Relaxed structures: Ni2AgAl3

In Ni2AgAl3, one Ni atom in 8 (6-fold site) was replaced by Co or Cu. All runs used one cell of 24 atoms, in which the atoms and the lattice relaxed.

Co substituting for Ni (6-fold site) in Ni2AgAl3 (P3m1), 1 in 8, relaxed in r2SCAN:
{"group": "P3m1", "cell": {"a": 5.552, "c": 12.386}, "sites": [["Ag", "1b", "1/3", "2/3", 0.8326], ["Ag", "3d", 0.3334, 0.1667, 0.8318], ["Al", "1b", "1/3", "2/3", 0.3191], ["Al", "1c", "2/3", "1/3", 0.019], ["Al", "1c", "2/3", "1/3", 0.5076], ["Al", "3d", 0.1661, 0.3321, 0.0196], ["Al", "3d", 0.1665, 0.3331, 0.5084], ["Al", "3d", 0.3311, 0.1655, 0.3181], ["Co", "1a", 0, 0, 0.1681], ["Ni", "1a", 0, 0, 0.6536], ["Ni", "3d", 0, 0.5, 0.1689], ["Ni", "3d", 0.5001, 0.0002, 0.6533]]}

Co substituting for Ni (6-fold site) in Ni2AgAl3 (P3m1), 1 in 8, relaxed in PBEsol:
{"group": "P3m1", "cell": {"a": 5.552, "c": 12.312}, "sites": [["Ag", "1b", "1/3", "2/3", 0.833], ["Ag", "3d", 0.3335, 0.1667, 0.8323], ["Al", "1b", "1/3", "2/3", 0.3185], ["Al", "1c", "2/3", "1/3", 0.0177], ["Al", "1c", "2/3", "1/3", 0.5088], ["Al", "3d", 0.1661, 0.3322, 0.0181], ["Al", "3d", 0.1665, 0.333, 0.5095], ["Al", "3d", 0.3311, 0.1656, 0.3175], ["Co", "1a", 0, 0, 0.1668], ["Ni", "1a", 0, 0, 0.6553], ["Ni", "3d", 0.0001, 0.5001, 0.1678], ["Ni", "3d", 0.5001, 0.0001, 0.655]]}

Co substituting for Ni (6-fold site) in Ni2AgAl3 (P3m1), 1 in 8, relaxed in HSE06:
{"group": "P3m1", "cell": {"a": 5.597, "c": 12.343}, "sites": [["Ag", "1b", "1/3", "2/3", 0.8334], ["Ag", "3d", 0.3334, 0.1667, 0.8318], ["Al", "1b", "1/3", "2/3", 0.318], ["Al", "1c", "2/3", "1/3", 0.0212], ["Al", "1c", "2/3", "1/3", 0.5086], ["Al", "3d", 0.1656, 0.3312, 0.0223], ["Al", "3d", 0.1665, 0.3329, 0.5092], ["Al", "3d", 0.3296, 0.1648, 0.3162], ["Co", "1a", 0, 0, 0.168], ["Ni", "1a", 0, 0, 0.6516], ["Ni", "3d", 0.0001, 0.5, 0.1691], ["Ni", "3d", 0.0005, 0.5002, 0.6511]]}

Cu substituting for Ni (6-fold site) in Ni2AgAl3 (P3m1), 1 in 8, relaxed in r2SCAN:
{"group": "P3m1", "cell": {"a": 5.564, "c": 12.424}, "sites": [["Ag", "1b", "1/3", "2/3", 0.8303], ["Ag", "3d", 0.3336, 0.1668, 0.8313], ["Al", "1b", "1/3", "2/3", 0.3193], ["Al", "1c", "2/3", "1/3", 0.018], ["Al", "1c", "2/3", "1/3", 0.5101], ["Al", "3d", 0.1669, 0.3337, 0.5095], ["Al", "3d", 0.1682, 0.3364, 0.0149], ["Al", "3d", 0.3371, 0.1686, 0.3223], ["Cu", "1a", 0, 0, 0.1688], ["Ni", "1a", 0, 0, 0.6534], ["Ni", "3d", 0.0001, 0.5001, 0.6535], ["Ni", "3d", 0.5, 0, 0.1685]]}

Cu substituting for Ni (6-fold site) in Ni2AgAl3 (P3m1), 1 in 8, relaxed in PBEsol:
{"group": "P3m1", "cell": {"a": 5.564, "c": 12.352}, "sites": [["Ag", "1b", "1/3", "2/3", 0.8305], ["Ag", "3d", 0.3335, 0.1668, 0.8318], ["Al", "1b", "1/3", "2/3", 0.3184], ["Al", "1c", "2/3", "1/3", 0.0165], ["Al", "1c", "2/3", "1/3", 0.511], ["Al", "3d", 0.1669, 0.3337, 0.5108], ["Al", "3d", 0.1682, 0.3364, 0.0137], ["Al", "3d", 0.3371, 0.1685, 0.3215], ["Cu", "1a", 0, 0, 0.1678], ["Ni", "1a", 0, 0, 0.6551], ["Ni", "3d", 0.5001, 0.0001, 0.1674], ["Ni", "3d", 0.5004, 0.0007, 0.6552]]}

Cu substituting for Ni (6-fold site) in Ni2AgAl3 (P3m1), 1 in 8, relaxed in HSE06:
{"group": "P3m1", "cell": {"a": 5.607, "c": 12.405}, "sites": [["Ag", "1b", "1/3", "2/3", 0.8301], ["Ag", "3d", 0.3336, 0.1668, 0.8313], ["Al", "1b", "1/3", "2/3", 0.3182], ["Al", "1c", "2/3", "1/3", 0.0198], ["Al", "1c", "2/3", "1/3", 0.5117], ["Al", "3d", 0.1668, 0.3337, 0.5111], ["Al", "3d", 0.1687, 0.3374, 0.0156], ["Al", "3d", 0.3384, 0.1692, 0.3222], ["Cu", "1a", 0, 0, 0.1689], ["Ni", "1a", 0, 0, 0.6513], ["Ni", "3d", 0.0004, 0.5002, 0.6514], ["Ni", "3d", 0.5, 0, 0.1685]]}
